Relaxed structures from a DFT study of B on O's site in ZrO2 (P21/c)

They can include metastable forms and reference structures, such as a clean host or a free molecule. Learned potentials proposed many of the starting structures, and made any amorphous part.

A periodic cell (BO47Zr24, charge +3), relaxed in r2SCAN:
72
Lattice="6.0144 -5.2253 -5.2696 6.0144 5.2253 -5.2696 3.4302 0 10.5104" pbc="T T T"
O 8.5 0.86 -7.086
Zr 10.221 -0.232 -6.808
Zr 7.335 2.399 -6.363
O 9.058 -1.806 -6.058
O 10.872 1.261 -5.367
O 6.278 -1.258 -5.184
O 11.445 -1.244 -5.223
O 6.225 3.952 -5.152
O 8.015 1.83 -4.39
Zr 9.922 -2.278 -4.208
Zr 9.788 2.824 -4.167
O 8.043 -3.275 -3.751
Zr 6.919 0.204 -3.751
Zr 12.11 0.227 -3.769
O 8.785 -0.661 -3.606
O 5.396 -3.92 -2.685
O 5.343 1.35 -2.717
O 10.515 1.348 -2.737
O 5.804 -1.343 -2.556
O 11.059 -1.341 -2.585
O 5.833 3.896 -2.531
B 8.556 -3.392 -2.359
O 12.887 0.928 -1.898
O 7.631 0.73 -1.738
O 2.472 0.87 -1.726
Zr 9.449 -0.169 -1.635
Zr 4.214 -0.194 -1.531
Zr 14.562 -0.223 -1.542
O 8.38 -2.223 -1.444
Zr 6.326 -2.81 -1.134
Zr 6.479 2.365 -1.108
O 3.065 -1.753 -0.804
O 8.194 3.479 -0.844
O 10.097 1.249 -0.139
O 10.414 -1.303 0.037
O 4.875 1.265 -0.036
O 5.404 -1.3 0.056
O 7.267 -3.505 0.643
O 12.464 1.68 0.771
O 7.217 1.757 0.808
Zr 8.999 -2.518 1.064
Zr 8.962 2.813 1.101
Zr 6.117 0.153 1.464
Zr 11.193 0.217 1.491
O 7.802 -0.892 1.618
Zr 0.879 0.131 1.553
O 12.897 -0.914 1.821
O 7.821 4.37 1.793
O 2.638 -0.822 1.851
O 9.624 -3.866 2.509
O 9.609 1.331 2.488
O 4.977 -1.331 2.713
O 10.062 -1.345 2.692
O 4.053 1.499 2.708
O 10.108 3.877 2.749
O 6.672 0.842 3.368
Zr 8.513 -0.181 3.696
Zr 3.463 -0.334 3.793
Zr 10.716 -2.749 4.062
Zr 5.661 -2.848 4.162
Zr 5.618 2.414 4.209
O 7.384 -1.723 4.423
O 7.324 3.504 4.445
O 9.162 1.252 5.117
O 9.356 -3.938 5.168
O 4.062 1.184 5.215
O 4.564 -1.333 5.397
O 6.363 1.737 6.084
Zr 8.136 -2.389 6.333
Zr 8.102 2.817 6.362
Zr 5.2 0.175 6.812
O 6.927 -0.883 7.075

A periodic cell (BO47Zr24, charge -2, atomic moments summing to 0.7 μB), relaxed in r2SCAN:
72
Lattice="6.0144 -5.2253 -5.2696 6.0144 5.2253 -5.2696 3.4302 0 10.5104" pbc="T T T"
O 8.558 0.876 -7.073
Zr 10.419 -0.165 -6.808
Zr 7.379 -2.813 -6.367
Zr 7.375 2.389 -6.362
O 9.106 -1.732 -6.102
O 10.749 1.347 -5.336
O 6.267 -1.253 -5.181
O 11.408 -1.314 -5.18
O 6.241 3.96 -5.162
O 8.067 -3.433 -4.395
O 8.037 1.809 -4.376
Zr 9.841 -2.379 -4.181
Zr 9.836 2.839 -4.126
Zr 12.186 0.25 -3.91
Zr 6.914 0.199 -3.736
O 8.665 -0.843 -3.484
O 5.225 -3.832 -2.84
O 5.332 1.307 -2.761
O 10.477 1.314 -2.748
O 10.994 -1.361 -2.564
O 5.812 -1.345 -2.56
O 5.815 3.771 -2.586
O 7.617 0.753 -1.768
O 12.823 0.814 -1.849
O 2.513 0.871 -1.806
Zr 9.431 -0.239 -1.558
Zr 14.569 -0.217 -1.559
Zr 4.254 -0.226 -1.54
B 7.209 -4.86 -1.261
Zr 6.434 -2.85 -1.066
Zr 6.518 2.369 -1.119
O 8.275 -1.835 -0.876
O 8.379 3.214 -0.935
O 3.051 -1.724 -0.807
O 10.089 1.224 -0.123
O 4.904 1.269 -0.123
O 10.579 -1.269 0.086
O 5.361 -1.221 0.095
O 7.199 1.797 0.849
O 12.384 1.753 0.761
O 7.068 -3.176 1.043
Zr 8.952 -2.381 1.08
Zr 9 2.791 1.06
Zr 6.037 0.216 1.522
Zr 11.256 0.214 1.518
Zr 0.897 0.212 1.56
O 7.868 -0.732 1.726
O 7.869 4.381 1.728
O 12.974 -0.862 1.769
O 2.678 -0.762 1.797
O 9.627 -3.878 2.485
O 4.465 1.34 2.524
O 9.661 1.347 2.499
O 5.021 -1.386 2.7
O 10.126 -1.356 2.713
O 10.141 3.873 2.733
O 6.794 0.852 3.453
Zr 8.547 -0.206 3.688
Zr 3.341 -0.203 3.774
Zr 5.63 -2.871 4.089
Zr 5.615 2.397 4.136
O 7.378 -1.76 4.351
O 7.372 3.456 4.39
O 9.2 -3.942 5.09
O 9.2 1.258 5.116
O 4.058 1.292 5.161
O 4.55 -1.264 5.37
O 6.376 1.739 6.067
Zr 8.107 -2.378 6.304
Zr 8.114 2.814 6.33
Zr 5.18 0.217 6.771
O 6.91 -0.872 7.044

A periodic cell (BO47Zr24, atomic moments summing to 0.6 μB), relaxed in r2SCAN:
72
Lattice="6.0144 -5.2253 -5.2696 6.0144 5.2253 -5.2696 3.4302 0 10.5104" pbc="T T T"
O 8.559 0.878 -7.083
Zr 10.349 -0.207 -6.795
Zr 7.363 -2.832 -6.38
B 13.298 0.023 -6.361
Zr 7.367 2.378 -6.36
O 9.07 -1.745 -6.093
O 10.777 1.311 -5.346
O 6.26 -1.268 -5.163
O 11.331 -1.346 -5.15
O 6.257 3.95 -5.172
O 8.06 -3.479 -4.397
O 8.056 1.777 -4.415
Zr 9.786 -2.373 -4.161
Zr 9.85 2.822 -4.159
Zr 12.102 0.215 -3.844
Zr 6.902 0.209 -3.74
O 8.637 -0.844 -3.451
O 5.386 -3.907 -2.774
O 5.31 1.291 -2.756
O 10.484 1.333 -2.746
O 5.796 3.778 -2.584
O 5.825 -1.388 -2.537
O 10.971 -1.338 -2.544
O 12.814 0.823 -1.835
O 2.516 0.856 -1.821
O 7.676 0.921 -1.804
Zr 14.565 -0.207 -1.566
Zr 4.261 -0.284 -1.544
Zr 9.406 -0.215 -1.542
Zr 6.381 2.343 -1.131
Zr 6.516 -2.98 -1.043
O 8.278 -1.845 -0.884
O 7.893 3.935 -0.863
O 3.045 -1.732 -0.797
O 4.896 1.231 -0.128
O 10.033 1.307 -0.138
O 5.416 -1.281 0.08
O 10.572 -1.232 0.087
O 7.26 1.793 0.745
O 12.396 1.738 0.774
O 7.143 -3.286 0.99
Zr 8.98 -2.383 1.083
Zr 8.998 2.828 1.121
Zr 0.915 0.152 1.501
Zr 6.101 0.215 1.466
Zr 11.241 0.223 1.521
O 7.867 -0.764 1.728
O 12.954 -0.869 1.782
O 2.69 -0.811 1.821
O 7.811 4.357 1.786
O 9.639 -3.886 2.473
O 4.495 1.356 2.492
O 9.642 1.37 2.501
O 5.037 -1.364 2.696
O 10.119 -1.35 2.726
O 10.132 3.874 2.712
O 6.798 0.875 3.408
Zr 8.539 -0.217 3.707
Zr 3.564 -0.135 3.675
Zr 5.653 -2.875 4.115
Zr 5.65 2.439 4.133
O 7.367 -1.744 4.397
O 7.382 3.472 4.412
O 9.194 -3.954 5.102
O 4.09 1.303 5.133
O 9.195 1.253 5.122
O 4.453 -1.276 5.313
O 6.379 1.737 6.059
Zr 8.145 -2.41 6.338
Zr 8.102 2.812 6.33
Zr 5.208 0.215 6.78
O 6.908 -0.912 7.047

A periodic cell (BO47Zr24, charge +2, atomic moments summing to 0.6 μB), relaxed in r2SCAN:
72
Lattice="6.0144 -5.2253 -5.2696 6.0144 5.2253 -5.2696 3.4302 0 10.5104" pbc="T T T"
O 8.558 0.896 -7.092
Zr 10.266 -0.171 -6.747
Zr 7.357 -2.794 -6.408
Zr 7.353 2.395 -6.365
O 9.089 -1.721 -6.089
O 10.838 1.317 -5.356
O 6.266 -1.251 -5.165
O 11.361 -1.309 -5.122
O 6.227 3.948 -5.144
O 8.088 -3.442 -4.429
O 8.073 1.782 -4.44
Zr 9.832 2.831 -4.164
Zr 9.799 -2.347 -4.149
Zr 12.08 0.222 -3.788
Zr 6.906 0.242 -3.742
O 8.642 -0.812 -3.469
O 5.489 -3.841 -2.765
O 10.495 1.349 -2.745
O 5.341 1.467 -2.745
O 5.809 -1.296 -2.528
O 10.962 -1.327 -2.535
O 6.146 4.121 -2.275
O 12.834 0.87 -1.868
O 2.512 0.895 -1.844
O 7.677 0.911 -1.804
Zr 14.553 -0.199 -1.58
Zr 4.218 -0.239 -1.543
Zr 9.409 -0.205 -1.542
B 7.1 4.865 -1.404
Zr 6.462 -2.844 -1.081
Zr 6.41 2.3 -1.061
O 8.272 -1.863 -0.937
O 3.043 -1.711 -0.805
O 7.974 3.865 -0.823
O 4.904 1.226 -0.107
O 10.064 1.289 -0.123
O 5.421 -1.302 0.077
O 10.566 -1.252 0.088
O 7.229 -3.442 0.811
O 7.286 1.748 0.754
O 12.437 1.715 0.776
Zr 8.989 -2.402 1.06
Zr 9.007 2.829 1.138
Zr 0.931 0.231 1.381
Zr 6.099 0.203 1.488
Zr 11.252 0.219 1.505
O 7.828 -0.848 1.744
O 13.089 -0.861 1.83
O 2.692 -0.788 1.796
O 7.79 4.334 1.799
O 9.636 -3.876 2.457
O 4.479 1.353 2.497
O 9.668 1.361 2.489
O 5.018 -1.345 2.712
O 10.14 -1.33 2.71
O 10.125 3.889 2.721
O 6.81 0.885 3.389
Zr 3.568 -0.169 3.66
Zr 8.543 -0.219 3.698
Zr 5.657 -2.863 4.143
Zr 5.615 2.422 4.102
O 7.36 -1.722 4.419
O 7.345 3.487 4.389
O 9.213 -3.931 5.072
O 4.053 1.268 5.105
O 9.194 1.264 5.11
O 4.466 -1.293 5.317
O 6.355 1.729 6.015
Zr 8.145 -2.371 6.335
Zr 8.039 2.785 6.25
Zr 5.183 0.208 6.767
O 6.908 -0.882 7.05

A periodic cell (BO47Zr24, charge +5), relaxed in r2SCAN:
72
Lattice="6.0144 -5.2253 -5.2696 6.0144 5.2253 -5.2696 3.4302 0 10.5104" pbc="T T T"
O 8.616 0.948 -7.152
Zr 10.251 -0.236 -6.807
Zr 7.341 2.361 -6.351
Zr 7.345 -2.831 -6.334
O 9.047 -1.75 -6.054
O 10.958 1.249 -5.36
O 11.356 -1.331 -5.194
O 6.243 -1.304 -5.137
O 6.224 3.932 -5.118
O 8.124 1.651 -4.514
O 8.127 -3.625 -4.356
Zr 9.76 -2.409 -4.166
Zr 9.835 2.773 -4.195
Zr 11.926 0.128 -3.789
Zr 6.9 0.201 -3.751
O 8.608 -0.906 -3.422
O 5.255 1.293 -2.77
O 10.486 1.321 -2.751
O 5.501 -3.934 -2.71
O 10.974 -1.342 -2.584
O 5.771 -1.362 -2.544
O 5.798 3.81 -2.521
O 12.856 0.733 -1.975
O 2.499 0.873 -1.859
O 7.661 0.966 -1.834
Zr 4.187 -0.282 -1.551
Zr 9.353 -0.224 -1.546
Zr 14.625 -0.111 -1.476
O 7.726 -4.646 -1.32
Zr 6.275 2.304 -1.159
Zr 6.462 -2.761 -1.129
O 8.223 -1.772 -0.833
O 2.964 -1.66 -0.7
O 4.894 1.2 -0.12
O 10.053 1.248 -0.112
O 5.413 -1.331 0.046
B 8.154 -4.612 0.129
O 10.577 -1.312 0.061
O 12.459 1.635 0.683
O 7.279 1.88 0.695
O 7.356 -3.567 0.79
O 7.945 4.601 0.869
Zr 9.08 -2.299 1.149
Zr 9.081 2.696 1.097
Zr 6.158 0.21 1.445
Zr 11.262 0.197 1.507
Zr 0.888 0.077 1.558
O 7.86 -0.824 1.741
O 12.949 -0.93 1.784
O 2.559 -1.092 2.095
O 4.524 1.327 2.532
O 9.679 1.335 2.52
O 9.617 -3.845 2.576
O 5.106 -1.386 2.595
O 9.967 3.899 2.683
O 10.156 -1.323 2.751
O 6.82 0.855 3.363
Zr 3.684 -0.21 3.537
Zr 8.546 -0.23 3.737
Zr 5.694 -2.912 4.098
Zr 5.746 2.471 4.085
O 7.434 3.448 4.281
O 7.379 -1.784 4.396
O 9.186 1.251 5.133
O 9.23 -3.992 5.192
O 4.427 -1.39 5.171
O 3.633 1.056 5.309
O 6.235 1.714 5.966
Zr 8.116 -2.432 6.343
Zr 8.067 2.767 6.33
Zr 5.161 0.176 6.835
O 6.81 -0.999 7.086

A periodic cell (BO47Zr24, charge +4, atomic moments summing to 0.5 μB), relaxed in r2SCAN:
72
Lattice="6.0144 -5.2253 -5.2696 6.0144 5.2253 -5.2696 3.4302 0 10.5104" pbc="T T T"
O 8.609 0.934 -7.152
Zr 10.261 -0.247 -6.816
Zr 7.334 2.364 -6.385
Zr 7.35 -2.831 -6.339
O 9.059 -1.755 -6.064
O 10.95 1.252 -5.369
O 11.364 -1.312 -5.192
O 6.251 -1.297 -5.142
O 6.223 3.929 -5.14
O 8.108 1.671 -4.517
O 8.104 -3.589 -4.366
Zr 9.781 -2.438 -4.174
Zr 9.818 2.779 -4.211
Zr 11.907 0.139 -3.779
Zr 6.913 0.199 -3.754
O 8.63 -0.911 -3.44
O 5.295 1.312 -2.769
O 10.473 1.31 -2.763
O 5.494 -3.922 -2.716
O 10.984 -1.365 -2.587
O 5.788 -1.355 -2.542
O 5.821 3.828 -2.526
O 12.841 0.728 -1.956
O 2.503 0.867 -1.844
O 7.666 0.898 -1.821
Zr 9.365 -0.243 -1.551
Zr 4.214 -0.248 -1.547
Zr 14.613 -0.132 -1.498
O 7.693 -4.65 -1.275
Zr 6.458 -2.762 -1.13
Zr 6.404 2.347 -1.133
O 8.229 -1.791 -0.839
O 2.99 -1.687 -0.76
O 4.921 1.222 -0.115
O 10.076 1.238 -0.131
O 5.41 -1.324 0.053
O 10.575 -1.319 0.061
B 8.137 -4.596 0.164
O 12.463 1.648 0.699
O 7.338 -3.542 0.807
O 7.229 1.862 0.8
Zr 9.039 2.729 1.016
O 7.943 4.649 0.955
Zr 9.073 -2.287 1.155
Zr 0.876 0.09 1.53
Zr 6.111 0.209 1.468
Zr 11.255 0.207 1.502
O 7.839 -0.827 1.742
O 12.958 -0.925 1.774
O 2.577 -1.011 1.973
O 9.667 1.331 2.489
O 9.616 -3.841 2.575
O 5.07 -1.418 2.616
O 4.473 1.293 2.559
O 10.16 -1.322 2.744
O 9.972 3.898 2.668
O 6.788 0.816 3.405
Zr 3.617 -0.31 3.597
Zr 8.545 -0.226 3.725
Zr 5.693 -2.913 4.099
Zr 5.722 2.437 4.091
O 7.418 3.427 4.272
O 7.404 -1.81 4.382
O 9.184 1.25 5.119
O 9.221 -4.001 5.174
O 4.541 -1.34 5.228
O 3.618 1.056 5.318
O 6.233 1.722 5.982
Zr 8.12 -2.423 6.342
Zr 8.075 2.762 6.332
Zr 5.162 0.165 6.829
O 6.849 -0.961 7.068

A periodic cell (BO47Zr24, charge +5), relaxed in r2SCAN:
72
Lattice="6.0144 -5.2253 -5.2696 6.0144 5.2253 -5.2696 3.4302 0 10.5104" pbc="T T T"
O 8.603 0.963 -7.145
Zr 10.242 -0.21 -6.814
Zr 7.319 -2.804 -6.389
Zr 7.331 2.399 -6.397
O 9.032 -1.709 -6.074
O 10.833 1.384 -5.301
O 6.232 -1.271 -5.161
O 11.347 -1.209 -5.176
O 6.198 3.96 -5.227
O 8.031 1.797 -4.455
O 8.06 -3.52 -4.411
Zr 9.738 -2.387 -4.195
Zr 9.712 2.9 -4.176
Zr 6.87 0.247 -3.773
Zr 11.689 0.252 -3.664
O 8.597 -0.84 -3.435
O 5.291 1.371 -2.775
O 5.605 -3.907 -2.654
O 10.32 1.399 -2.681
O 5.839 3.9 -2.565
O 5.75 -1.3 -2.544
O 10.894 -1.298 -2.531
O 12.845 1.002 -2.107
O 2.475 0.927 -1.88
O 7.618 0.948 -1.81
Zr 4.168 -0.153 -1.563
Zr 14.534 -0.154 -1.609
Zr 9.262 -0.228 -1.507
Zr 6.375 2.428 -1.159
Zr 6.292 -2.644 -1.082
O 8.14 -1.888 -0.846
O 2.959 -1.61 -0.736
O 8.043 4.122 -0.706
O 4.917 1.327 -0.157
O 10.063 1.253 -0.113
O 10.486 -1.297 0.084
O 5.349 -1.223 0.067
O 7.358 -4.162 0.252
B 7.77 4.973 0.344
O 12.471 1.628 0.696
O 7.302 1.825 0.699
Zr 9.04 -2.41 1.059
Zr 9.094 2.681 1.11
Zr 0.826 0.128 1.382
Zr 6.145 0.283 1.433
Zr 11.249 0.177 1.499
O 7.761 4.405 1.598
O 7.756 -0.973 1.726
O 12.943 -0.909 1.821
O 2.57 -0.782 1.998
O 9.593 -3.897 2.425
O 9.667 1.298 2.489
O 4.5 1.359 2.46
O 5.057 -1.361 2.657
O 10.1 -1.359 2.697
O 10.019 3.873 2.677
O 6.83 0.905 3.331
Zr 3.727 -0.21 3.614
Zr 8.526 -0.236 3.703
Zr 5.656 2.425 4.107
Zr 5.664 -2.86 4.151
O 7.297 3.587 4.358
O 7.327 -1.698 4.467
O 9.166 -3.964 5.081
O 4.075 1.235 5.087
O 9.18 1.272 5.082
O 4.524 -1.337 5.3
O 6.381 1.721 5.981
Zr 8.105 -2.383 6.327
Zr 8.079 2.813 6.3
Zr 5.206 0.21 6.745
O 6.848 -0.947 7.09

A periodic cell (BO47Zr24, charge +3), relaxed in r2SCAN:
72
Lattice="6.0144 -5.2253 -5.2696 6.0144 5.2253 -5.2696 3.4302 0 10.5104" pbc="T T T"
O 8.576 0.91 -7.114
Zr 10.238 -0.273 -6.806
Zr 7.346 2.384 -6.386
Zr 7.34 -2.839 -6.337
O 9.066 -1.763 -6.068
O 10.933 1.263 -5.374
O 11.399 -1.295 -5.184
O 6.21 3.93 -5.186
O 6.247 -1.272 -5.148
O 8.064 -3.51 -4.403
O 8.073 1.744 -4.443
Zr 9.806 -2.418 -4.164
Zr 9.792 2.805 -4.18
Zr 6.905 0.207 -3.75
Zr 12.069 0.161 -3.789
O 8.641 -0.874 -3.457
O 5.316 1.344 -2.765
O 10.477 1.287 -2.769
O 5.455 -3.912 -2.735
O 5.775 -1.325 -2.564
O 10.994 -1.335 -2.56
O 5.822 3.88 -2.547
O 12.892 0.966 -1.999
O 7.628 0.778 -1.775
O 2.503 0.858 -1.798
Zr 9.407 -0.196 -1.582
Zr 14.539 -0.229 -1.592
Zr 4.224 -0.185 -1.528
Zr 6.248 -2.757 -1.184
Zr 6.47 2.384 -1.128
O 8.31 -2.067 -0.942
O 8.201 3.5 -0.859
O 3.066 -1.74 -0.797
B 8.4 -3.554 -0.717
O 10.086 1.281 -0.157
O 4.906 1.261 -0.123
O 5.407 -1.288 0.076
O 10.478 -1.265 0.108
O 7.461 -3.635 0.5
O 12.447 1.679 0.725
O 7.252 1.731 0.781
Zr 8.975 2.816 1.061
Zr 9.063 -2.302 1.26
Zr 0.849 0.14 1.435
Zr 6.059 0.242 1.488
Zr 11.226 0.243 1.502
O 2.583 -0.864 1.847
O 7.776 -0.897 1.787
O 12.914 -0.919 1.813
O 7.769 4.31 1.789
O 9.658 -3.866 2.495
O 4.49 1.319 2.491
O 9.646 1.342 2.484
O 4.988 -1.411 2.664
O 10.1 3.878 2.716
O 10.139 -1.307 2.783
O 6.804 0.885 3.406
Zr 3.475 -0.357 3.667
Zr 8.535 -0.185 3.739
Zr 5.654 -2.864 4.117
Zr 5.636 2.408 4.092
O 7.351 -1.713 4.434
O 7.302 3.514 4.423
O 3.757 1.311 5.007
O 9.181 -3.977 5.109
O 9.183 1.274 5.121
O 4.558 -1.241 5.332
O 6.245 1.724 6.008
Zr 8.108 -2.395 6.301
Zr 8.06 2.805 6.333
Zr 5.213 0.155 6.822
O 6.895 -0.912 7.081

A periodic cell (BO95Zr48, charge -3), relaxed in r2SCAN:
144
Lattice="-4.2916 10.4506 -5.2504 -4.2916 -10.4506 -5.2504 -6.8758 0 10.5295" pbc="T T T"
Zr -7.68 0.182 -8.867
O -8.876 -1.468 -7.884
O -6.969 -4.435 -7.019
Zr -10.211 -0.163 -6.789
B -7.422 0.293 -6.523
Zr -7.969 -2.694 -6.363
Zr -8.145 2.345 -6.302
O -6.009 -2.151 -6.193
O -6.342 3.428 -6.085
O -4.553 -9.178 -5.382
O -4.526 6.486 -5.368
O -4.461 -4.041 -5.314
O -9.85 1.335 -5.304
O -4.516 1.295 -5.312
O -9.222 -1.316 -5.148
O -7.36 -3.397 -4.392
Zr -5.622 -7.601 -4.163
Zr -10.763 -2.379 -4.163
O -7.529 2.035 -4.193
Zr -5.642 8.032 -4.172
Zr -5.552 -2.439 -4.143
Zr -5.65 2.839 -4.138
Zr -8.426 0.239 -3.877
Zr -8.536 -4.972 -3.746
Zr -3.366 -5.041 -3.708
Zr -3.383 0.226 -3.72
Zr -8.547 5.448 -3.708
Zr -3.387 5.45 -3.713
O -6.805 -6.052 -3.468
O -6.719 -0.845 -3.512
O -6.746 4.482 -3.481
O -11.958 -0.86 -3.432
O -5.083 -9.046 -2.806
O -10.123 -3.883 -2.735
O -4.943 -3.884 -2.721
O -10.112 1.343 -2.709
O -4.974 1.342 -2.726
O -4.944 6.549 -2.745
O -4.489 -6.548 -2.522
O -9.611 -1.35 -2.541
O -4.455 -1.348 -2.489
O -9.631 3.892 -2.479
O -4.483 3.861 -2.518
O -2.638 -4.383 -1.766
O -7.796 -4.349 -1.805
O -7.787 0.815 -1.804
O -12.933 0.857 -1.766
O -2.644 0.858 -1.787
O -7.792 6.091 -1.77
Zr -6.058 -5.447 -1.515
Zr -11.167 -0.213 -1.535
Zr -6.054 -0.218 -1.523
Zr -6.017 5.057 -1.525
Zr -8.974 -2.821 -1.111
Zr -3.825 -2.83 -1.093
Zr -8.941 2.366 -1.116
Zr -3.827 2.39 -1.1
Zr -8.938 7.647 -1.08
O -7.211 3.472 -0.852
O -2.075 3.46 -0.856
O -7.261 -6.939 -0.804
O -12.364 -1.754 -0.804
O -7.223 -1.764 -0.837
O -2.085 -1.756 -0.847
O -7.232 8.734 -0.818
O -10.544 -3.946 -0.096
O -5.415 -3.936 -0.113
O -10.544 1.269 -0.085
O -5.404 1.267 -0.111
O -10.542 6.5 -0.089
O -5.354 6.516 -0.119
O -10.065 -6.476 0.132
O -4.97 -6.429 0.148
O -10.039 -1.256 0.095
O -4.917 -1.258 0.124
O -10.059 3.955 0.141
O -4.907 3.973 0.112
O -8.223 -3.47 0.834
O -3.121 -3.443 0.843
O -8.214 1.745 0.821
O -3.105 1.788 0.824
O -8.219 6.973 0.841
O -8.258 -8.663 0.866
O -13.382 -3.438 0.891
O -13.397 1.77 0.9
Zr -6.475 -7.622 1.142
Zr -11.615 -2.369 1.139
Zr -6.483 -2.388 1.111
Zr -11.639 2.806 1.137
Zr -6.484 2.834 1.097
Zr -4.222 0.227 1.548
Zr -9.408 5.446 1.545
Zr -9.398 -4.998 1.555
Zr -9.423 0.21 1.56
O -7.674 -6.071 1.845
O -12.746 -0.787 1.799
O -7.652 -0.848 1.803
O -2.523 -0.845 1.776
O -12.783 4.374 1.829
O -7.665 4.361 1.81
O -10.992 -3.903 2.545
O -5.824 -3.867 2.531
O -5.83 1.355 2.522
O -10.968 6.574 2.543
O -10.978 1.345 2.558
O -10.397 -1.399 2.704
O -5.337 3.886 2.741
O -10.484 -6.584 2.766
O -5.343 -1.337 2.754
O -10.48 3.875 2.772
O -10.478 9.106 2.763
O -8.656 -4.344 3.485
O -8.644 0.871 3.465
O -3.484 0.885 3.458
O -8.651 6.085 3.482
Zr -6.915 -0.217 3.74
Zr -6.911 5.004 3.742
Zr -12.069 -5.448 3.753
Zr -6.919 -5.44 3.761
Zr -12.211 -0.212 3.811
Zr -12.062 4.984 3.774
Zr -9.837 -8.079 4.202
Zr -9.861 -2.81 4.178
Zr -9.848 2.378 4.19
Zr -4.661 2.389 4.155
Zr -9.821 7.639 4.189
O -8.09 -1.75 4.446
O -8.091 3.474 4.445
O -8.095 -6.978 4.461
O -6.255 1.27 5.148
O -10.907 -6.518 5.386
O -10.862 -1.264 5.44
O -5.767 -1.258 5.385
O -10.908 3.969 5.4
O -10.926 9.167 5.371
O -9.072 -3.467 6.133
O -9.058 1.745 6.106
Zr -7.348 -2.391 6.378
Zr -7.33 2.836 6.371
Zr -5.101 0.227 6.798
O -8.5 -0.844 7.078
O -8.507 4.371 7.063
O -6.676 1.34 7.785
Zr -7.762 -0.216 9.02

A periodic cell (BO95Zr48, charge -1), relaxed in r2SCAN:
144
Lattice="-4.2916 10.4506 -5.2504 -4.2916 -10.4506 -5.2504 -6.8758 0 10.5295" pbc="T T T"
Zr -7.689 0.163 -8.962
O -8.827 -1.468 -7.847
O -6.898 -4.281 -7.076
Zr -10.239 -0.203 -6.769
Zr -8.206 -2.879 -6.376
B -7.297 0.04 -6.298
Zr -8.031 2.131 -6.275
O -6.714 -1.35 -6.127
O -6.302 3.338 -6.113
O -4.54 -9.177 -5.385
O -4.567 -3.923 -5.381
O -4.537 6.486 -5.372
O -9.819 1.29 -5.304
O -4.447 1.31 -5.336
O -9.263 -1.352 -5.119
O -7.327 -3.471 -4.494
Zr -5.65 8.036 -4.175
Zr -5.596 -7.615 -4.144
Zr -10.803 -2.383 -4.131
Zr -5.619 -2.396 -4.118
O -7.531 2.006 -4.138
Zr -5.653 2.827 -4.131
Zr -8.492 0.223 -3.799
Zr -8.519 -5.008 -3.718
Zr -3.399 -5.028 -3.714
Zr -3.375 0.232 -3.722
Zr -8.549 5.424 -3.742
Zr -3.389 5.449 -3.739
O -6.739 4.462 -3.501
O -6.808 -6.1 -3.446
O -11.977 -0.866 -3.419
O -6.784 -0.873 -3.437
O -4.991 -9.104 -2.786
O -10.105 -3.887 -2.738
O -4.967 -3.858 -2.744
O -10.133 1.339 -2.703
O -4.971 1.335 -2.74
O -4.982 6.521 -2.74
O -4.472 -6.572 -2.546
O -9.636 -1.353 -2.512
O -4.466 -1.344 -2.519
O -9.622 3.881 -2.501
O -4.474 3.867 -2.511
O -2.663 -4.399 -1.769
O -7.764 -4.345 -1.826
O -7.814 0.796 -1.753
O -12.951 0.86 -1.756
O -2.637 0.87 -1.814
O -7.808 6.066 -1.788
Zr -6.017 -5.494 -1.519
Zr -11.185 -0.213 -1.515
Zr -6.058 -0.214 -1.506
Zr -6.072 4.992 -1.532
Zr -8.955 -2.831 -1.108
Zr -3.829 -2.83 -1.099
Zr -8.961 2.363 -1.118
Zr -3.814 2.399 -1.091
Zr -8.952 7.626 -1.097
O -7.217 3.44 -0.851
O -7.256 -6.945 -0.799
O -7.214 -1.768 -0.819
O -2.087 -1.752 -0.845
O -12.384 -1.747 -0.802
O -2.089 3.505 -0.83
O -7.239 8.707 -0.825
O -5.399 -3.962 -0.119
O -10.538 -3.945 -0.108
O -10.55 1.27 -0.08
O -5.387 1.267 -0.105
O -10.56 6.497 -0.1
O -5.41 6.461 -0.108
O -10.052 -6.477 0.127
O -4.922 -6.483 0.114
O -10.047 -1.261 0.114
O -4.903 -1.266 0.118
O -10.06 3.954 0.125
O -4.906 3.954 0.118
O -13.378 -3.463 0.843
O -8.214 -3.477 0.831
O -3.109 -3.453 0.832
O -8.214 1.752 0.831
O -3.065 1.759 0.819
O -8.238 6.966 0.83
O -8.244 -8.683 0.857
O -13.41 1.768 0.939
Zr -6.456 -7.627 1.117
Zr -11.63 -2.377 1.116
Zr -6.47 -2.402 1.107
Zr -11.644 2.839 1.121
Zr -6.472 2.828 1.108
Zr -9.384 -5.006 1.536
Zr -9.374 0.216 1.525
Zr -4.215 0.222 1.547
Zr -9.409 5.44 1.537
O -7.665 -6.087 1.835
O -7.648 -0.858 1.804
O -2.506 -0.86 1.79
O -12.761 -0.802 1.833
O -12.803 4.389 1.82
O -7.662 4.355 1.807
O -10.974 -3.888 2.523
O -5.825 -3.885 2.516
O -5.819 1.348 2.526
O -10.967 1.363 2.545
O -10.981 6.564 2.536
O -10.434 -1.375 2.733
O -5.341 -1.345 2.75
O -5.329 3.882 2.743
O -10.487 -6.578 2.763
O -10.489 3.882 2.76
O -10.502 9.102 2.753
O -8.653 -4.364 3.477
O -8.653 0.869 3.464
O -3.469 0.874 3.456
O -8.643 6.092 3.459
Zr -6.905 -5.451 3.74
Zr -12.067 -5.437 3.741
Zr -6.908 -0.216 3.742
Zr -11.945 -0.096 3.743
Zr -6.892 5.02 3.73
Zr -12.087 4.971 3.767
Zr -9.836 -8.067 4.186
Zr -9.828 -2.842 4.162
Zr -9.789 2.434 4.189
Zr -4.653 2.382 4.162
Zr -9.83 7.618 4.165
O -8.106 -1.738 4.449
O -8.099 -6.983 4.464
O -8.073 3.498 4.455
O -6.256 1.273 5.149
O -10.915 -6.471 5.369
O -11.019 -1.267 5.35
O -5.779 -1.263 5.38
O -10.906 3.976 5.393
O -10.929 9.171 5.371
O -9.111 -3.463 6.11
O -9.042 1.755 6.111
Zr -7.349 -2.403 6.369
Zr -7.318 2.842 6.38
Zr -5.108 0.227 6.793
O -8.534 -0.866 7.068
O -8.523 4.369 7.079
O -6.68 1.343 7.784
Zr -7.771 -0.218 9
